Relaxed structures: ZrSi

Films of ZrSi were cut with (001), (010) or (110) faces. Each has the bulk's composition, and bare surfaces. The in-plane lattice was held at the bulk's, and all atoms relaxed.

The (001) surface of ZrSi (Cmcm), 9.4 Å film, relaxed in PBEsol (VASP):
10
Lattice="3.7307 0 0 -1.8653 4.9429 0 0 0 20.4854" pbc="T T F"
Si 1.865 4.278 6.418
Zr 1.865 1.409 6.634
Zr 0 3.491 8.331
Si 0 0.747 8.374
Zr 1.865 1.395 10.243
Si 1.865 4.129 10.243
Si 0 0.747 12.111
Zr 0 3.491 12.155
Zr 1.865 1.409 13.852
Si 1.865 4.278 14.068
